Relaxed structures: GeSi2

Biaxial strain was applied to GeSi2 in the (001) plane. Positive strain is tensile. Indices refer to the conventional cell of the ordered crystal (C2/c). On the hexagonal axes of the simpler crystal in which Si and Ge aren't told apart, (001) is of the type {0001}. The atoms and the rest of the lattice relaxed, so that the only stress is the imposed one.

GeSi2 (C2/c), -1.2% biaxial strain in the (001) plane, relaxed in PBE (GPAW):
{"group": "C2/c", "cell": {"a": 11.61, "b": 6.706, "c": 7.566, "beta": 120.8}, "sites": [["Ge", "8f", 0.1077, 0.0868, 0.5638], ["Si", "8f", 0.061, 0.4232, 0.4338], ["Si", "8f", 0.2327, 0.0864, 0.9382]]}

GeSi2 (C2/c), -2.4% biaxial strain in the (001) plane, relaxed in PBE (GPAW):
{"group": "C2/c", "cell": {"a": 11.469, "b": 6.625, "c": 7.565, "beta": 120.39}, "sites": [["Ge", "8f", 0.1081, 0.0868, 0.0651], ["Si", "8f", 0.0606, 0.4231, 0.9327], ["Si", "8f", 0.2323, 0.0864, 0.4371]]}

GeSi2 (C2/c), -3.6% biaxial strain in the (001) plane, relaxed in PBE (GPAW):
{"group": "C2/c", "cell": {"a": 11.328, "b": 6.543, "c": 7.567, "beta": 119.97}, "sites": [["Ge", "8f", 0.1086, 0.0869, 0.0665], ["Si", "8f", 0.0602, 0.4231, 0.9315], ["Si", "8f", 0.2319, 0.0863, 0.436]]}

GeSi2 (C2/c), -3.6% biaxial strain in the (001) plane, other dimensions held, relaxed in PBE (GPAW):
{"group": "C2/c", "cell": {"a": 11.328, "b": 6.543, "c": 7.497, "beta": 120.28}, "sites": [["Ge", "8f", 0.1082, 0.0869, 0.0655], ["Si", "8f", 0.0604, 0.4231, 0.9321], ["Si", "8f", 0.232, 0.0863, 0.4364]]}
